BeSSe4 (I-4)

BeSSe4 was modelled from BeSO4 (I-4) by replacing O by Se.

PBEsol: plane-wave DFT (VASP), gave the structure

Computing times, on virtual CPUs of a shared server
Method | k-points | One run
PBEsol (VASP) | 8×8×8 | 2.3 min on 1 CPU
HSE06 (VASP) | 4×4×4 | 7.8 min on 6 CPUs
One run is the wall time to compute the 6-atom cell from scratch, at fixed geometry with those k-points, plus any analysis of its bands, orbitals and charges, which differs between methods.

An atom moved by 0.8 Å as the cell relaxed, so its bonds may not be those that it was built with. A machine-learned potential finds that this structure, once disturbed, distorts and gains at least 140 meV per atom. The formation energy's elemental references include the S8 molecule.

Method | Formation energy (eV/atom) | Volume per atom (Å³) | Highest TO phonon at Γ (cm⁻¹)
PBEsol | 0.033 | 21.09 | 495

It has no band gap in PBEsol. The machine-learned potential MACE-MPA-0 has no result, as it relaxes the crystal to another structure.

At 0 K, PBEsol finds it unstable, with imaginary vibration at the zone centre (down to 44i cm⁻¹). In PBEsol it is unstable against its elements.

The crystal is tetragonal (I-4). Its primitive cell in POSCAR format:
BeSSe4
1.0
-2.573 2.573 4.7776
2.573 -2.573 4.7776
2.573 2.573 -4.7776
Be Se S
1 4 1
Direct
0.25 0.75 0.5
0.4376 0.9317 0.0633
0.0683 0.1315 0.5058
0.6257 0.5624 0.4942
0.8685 0.3743 0.9367
0 0 0

Be has 4 Se at 2.25 Å.